Sr2PdZnO4 (P4/mmm)

This crystal was modelled from Ba2PdHgO4 (P4/mmm; itself made from HgBa2CuO4 by substitution) by replacing Ba by Sr, then replacing Hg by Zn.

Method
PBEsol: plane-wave DFT (VASP), gave the structure
SevenNet-0: machine-learned potential, relaxed for itself

Computing times, on virtual CPUs of a shared server
Method | k-points | One run
PBEsol (VASP) | 10×10×4 | 2.5 min on 2 CPUs
SevenNet-0 | n/a | under 1 s on 1 CPU
One run is the wall time to compute the 8-atom cell from scratch, at fixed geometry with those k-points, plus any analysis of its bands, orbitals and charges, which differs between methods.

A machine-learned potential finds that this structure, once disturbed, distorts and gains at least 82 meV per atom. The density of states is a broadened average over interpolated bands, and can be 20% or more from the value at the Fermi level itself. The orbitals' densities at the program's own Fermi level add up to more than the PBEsol density of states. Two such values in three are over 10% too low, and some by half.

Structure
The crystal is tetragonal (P4/mmm). Its primitive cell in extended XYZ format, in Å:
8
Lattice="3.8865 0 0 0 3.8865 0 0 0 9.0294" pbc="T T T"
O 0 0 7.264
O 0 0 1.765
O 0 1.943 4.515
O 1.943 0 4.515
Pd 0 0 4.515
Sr 1.943 1.943 6.272
Sr 1.943 1.943 2.758
Zn 0 0 0

Properties
Property | Method and value
Formation energy (eV/atom) | PBEsol gives −1.706, SevenNet-0 gives −1.660
Volume per atom (Å³) | PBEsol gives 17.05, SevenNet-0 gives 17.86
Density of states at E_F (states/eV per atom) | PBEsol gives 0.22

It has no band gap in PBEsol, and the states at the Fermi level are mainly Pd d and O p.

Stability
At 0 K, SevenNet-0 finds it unstable, with imaginary vibration at the zone centre (down to 99i cm⁻¹).